Orthorhombic MgCrBO4 from first principles

The starting structure is that of CaAlBO4 (Ccc2), with Al replaced by Cr, and Ca replaced by Mg.

VASP relaxed the atoms and the lattice in PBE+U, with PBE PAW potentials (B, O, Mg, Cr_pv), a 520 eV cutoff, Gaussian smearing of 0.05 eV, U = 3.7 eV on Cr d and 3×3×5 k-points along the computed cell's own vectors. r2SCAN was run once at that geometry, with no U, from the same starting spins. Its potential for Cr has the 3p shell in the core. The spins are collinear and spin–orbit coupling is left out, so no moment has an orbital part. An atom's moment is the part within a sphere round it, so the atoms' moments needn't add up to the cell's. In a test, such moments on V to Ni lay typically 0.2 to 0.4 μB from measured ordered moments. In a test, a search of spin orders like the one below ended with antiparallel spins for three in four known antiferromagnets, and with parallel ones for seven in eight ferromagnets.

Computing times, on virtual CPUs of a shared Intel Xeon server
Method | k-points | Work | Runs | Total CPU time
PBE+U (VASP) | 3×3×5 | 1 cell of 28 atoms, relaxed | 7 | 2 h
r2SCAN (VASP) | 3×3×5 | 1 cell of 28 atoms, fixed geometry | 1 | 44 min
A total includes any relaxation, mostly from another method's geometry, and further runs for band edges, spin states, other properties or references, whose cells and meshes can differ.

A machine-learned potential finds that the relaxed structure, once disturbed, distorts and gains about 100 meV per atom or more. The atoms moved far, or the cell changed much in shape, as it relaxed. So its bonds may not be those of the starting structure. The PBE+U formation energy is against the pure elements, each relaxed by the same method but with no U on Cr. It includes the fitted corrections of Wang et al. (2021) that the Materials Project uses: −0.687 eV for each O and −1.999 eV for each Cr. In a test on known compounds, such values lay typically 0.05 eV per atom from measured enthalpies, and over 0.18 in one case of ten. It doesn't show whether the crystal is stable against other compounds.

The crystal is orthorhombic (Ccc2). Its 28-atom cell in extended XYZ format, in Å:
28
Lattice="4.2279 -7.2111 0 4.2279 7.2111 0 0 0 5.0781" pbc="T T T"
B 6.227 -1.441 2.932
B 2.229 -1.441 0.393
B 6.227 1.441 0.393
B 2.229 1.441 2.932
O 5.233 1.755 1.326
O 4.085 4.156 4.421
O 6.089 1.787 4.138
O 2.367 -1.787 4.138
O 6.089 -1.787 1.599
O 2.367 1.787 1.599
O 4.371 4.156 1.882
O 1.103 0.754 3.374
O 5.233 -1.755 3.865
O 4.371 -4.156 4.421
O 7.352 -0.754 3.374
O 4.085 -4.156 1.882
O 1.103 -0.754 0.835
O 3.223 -1.755 1.326
O 3.223 1.755 3.865
O 7.352 0.754 0.835
Mg 0.827 1.317 0.327
Mg 0.827 -1.317 2.866
Mg 7.629 -1.317 0.327
Mg 7.629 1.317 2.866
Cr 4.699 -2.82 0.576
Cr 3.756 2.82 0.576
Cr 4.699 2.82 3.115
Cr 3.756 -2.82 3.115

Spin moments in μB, in the same order of atoms:
PBE+U: 0.00 0.00 0.00 0.00 0.02 0.03 −0.01 0.01 −0.01 0.01 −0.03 0.00 0.02 −0.03 0.00 0.03 0.00 −0.02 −0.02 0.00 0.00 0.00 0.00 0.00 2.87 −2.87 2.87 −2.87
r2SCAN: 0.00 0.00 0.00 0.00 0.01 0.03 0.00 0.00 0.00 0.00 −0.03 −0.01 0.01 −0.03 0.01 0.03 −0.01 −0.01 −0.01 0.01 0.00 0.00 0.00 0.00 2.75 −2.75 2.75 −2.75

Net spin moment of the 28-atom cell: PBE+U gives 0.00 μB, r2SCAN gives 0.00 μB
Formation energy: PBE+U gives −2.574 eV/atom
Volume: PBE+U gives 11.06 Å³ per atom

In PBE+U the state given has antiparallel spins that cancel, and a gap at the computed k-points. Its spins started with sizes of 4 μB on Cr. The crystal was first relaxed from a start with parallel spins, and two other patterns of signs were then tried at that geometry. The lower lay 61 meV per atom of Cr below the first state, so it was relaxed in its turn and is the one given. The first had parallel spins, with a net moment of 12.00 μB for this cell. An order that wasn't tried may lie lower. The relaxation kept the symmetry of the atoms and their starting spins. Any distortions of under 0.02 Å were then averaged out.